Relaxed structures: Ba3Zr2TiO9

A uniaxial stress strained Ba3Zr2TiO9 along [110]. Positive strain is tensile. The atoms and the rest of the lattice relaxed, so that the only stress is the imposed one.

Ba3Zr2TiO9 (P4/mmm), -0.5% uniaxial strain along [110], relaxed in r2SCAN (VASP):
{"group": "Cmmm", "cell": {"a": 5.842, "b": 5.88, "c": 12.382}, "sites": [["Ba", "2a", 0, 0, 0], ["Ba", "4k", 0, 0, 0.3428], ["O", "2b", 0, 0.5, 0], ["O", "4f", 0.25, 0.25, 0.5], ["O", "4l", 0, 0.5, 0.3435], ["O", "8m", 0.25, 0.25, 0.1703], ["Ti", "2c", 0, 0.5, 0.5], ["Zr", "4l", 0, 0.5, 0.1706]]}

Ba3Zr2TiO9 (P4/mmm), -0.5% uniaxial strain along [110], relaxed in PBEsol (Quantum ESPRESSO):
{"group": "Cmmm", "cell": {"a": 5.813, "b": 5.851, "c": 12.32}, "sites": [["Ba", "2a", 0, 0, 0], ["Ba", "4k", 0, 0, 0.3427], ["O", "2b", 0, 0.5, 0], ["O", "4f", 0.25, 0.25, 0.5], ["O", "4l", 0, 0.5, 0.3433], ["O", "8m", 0.25, 0.25, 0.1703], ["Ti", "2c", 0, 0.5, 0.5], ["Zr", "4l", 0, 0.5, 0.1706]]}

Ba3Zr2TiO9 (P4/mmm), +0.5% uniaxial strain along [110], relaxed in r2SCAN (VASP):
{"group": "Cmmm", "cell": {"a": 5.863, "b": 5.901, "c": 12.357}, "sites": [["Ba", "2a", 0, 0, 0], ["Ba", "4k", 0, 0, 0.3428], ["O", "2b", 0, 0.5, 0], ["O", "4f", 0.25, 0.25, 0.5], ["O", "4l", 0, 0.5, 0.3435], ["O", "8m", 0.25, 0.25, 0.1703], ["Ti", "2c", 0, 0.5, 0.5], ["Zr", "4l", 0, 0.5, 0.1706]]}

Ba3Zr2TiO9 (P4/mmm), +0.5% uniaxial strain along [110], relaxed in PBEsol (Quantum ESPRESSO):
{"group": "Cmmm", "cell": {"a": 5.834, "b": 5.872, "c": 12.297}, "sites": [["Ba", "2a", 0, 0, 0], ["Ba", "4k", 0, 0, 0.3427], ["O", "2b", 0, 0.5, 0], ["O", "4f", 0.25, 0.25, 0.5], ["O", "4l", 0, 0.5, 0.3433], ["O", "8m", 0.25, 0.25, 0.1703], ["Ti", "2c", 0, 0.5, 0.5], ["Zr", "4l", 0, 0.5, 0.1706]]}

Ba3Zr2TiO9 (P4/mmm), +1% uniaxial strain along [110], relaxed in r2SCAN (VASP):
{"group": "Cmmm", "cell": {"a": 5.856, "b": 5.93, "c": 12.345}, "sites": [["Ba", "2a", 0, 0, 0], ["Ba", "4k", 0, 0, 0.3428], ["O", "2b", 0, 0.5, 0], ["O", "4f", 0.25, 0.25, 0.5], ["O", "4l", 0, 0.5, 0.3435], ["O", "8m", 0.25, 0.25, 0.1703], ["Ti", "2c", 0, 0.5, 0.5], ["Zr", "4l", 0, 0.5, 0.1706]]}

Ba3Zr2TiO9 (P4/mmm), +1% uniaxial strain along [110], relaxed in PBEsol (Quantum ESPRESSO):
{"group": "Cmmm", "cell": {"a": 5.825, "b": 5.901, "c": 12.285}, "sites": [["Ba", "2a", 0, 0, 0], ["Ba", "4k", 0, 0, 0.3427], ["O", "2b", 0, 0.5, 0], ["O", "4f", 0.25, 0.25, 0.5], ["O", "4l", 0, 0.5, 0.3434], ["O", "8m", 0.25, 0.25, 0.1703], ["Ti", "2c", 0, 0.5, 0.5], ["Zr", "4l", 0, 0.5, 0.1706]]}

Ba3Zr2TiO9 (P4/mmm), +1% uniaxial strain along [110], other dimensions held, relaxed in r2SCAN (VASP):
{"group": "Cmmm", "cell": {"a": 5.872, "b": 5.93, "c": 12.37}, "sites": [["Ba", "2a", 0, 0, 0], ["Ba", "4k", 0, 0, 0.343], ["O", "2b", 0, 0.5, 0], ["O", "4f", 0.25, 0.25, 0.5], ["O", "4l", 0, 0.5, 0.3436], ["O", "8m", 0.25, 0.25, 0.1703], ["Ti", "2c", 0, 0.5, 0.5], ["Zr", "4l", 0, 0.5, 0.1706]]}

Ba3Zr2TiO9 (P4/mmm), +1% uniaxial strain along [110], other dimensions held, relaxed in PBEsol (Quantum ESPRESSO):
{"group": "Cmmm", "cell": {"a": 5.842, "b": 5.901, "c": 12.308}, "sites": [["Ba", "2a", 0, 0, 0], ["Ba", "4k", 0, 0, 0.3428], ["O", "2b", 0, 0.5, 0], ["O", "4f", 0.25, 0.25, 0.5], ["O", "4l", 0, 0.5, 0.3434], ["O", "8m", 0.25, 0.25, 0.1703], ["Ti", "2c", 0, 0.5, 0.5], ["Zr", "4l", 0, 0.5, 0.1706]]}
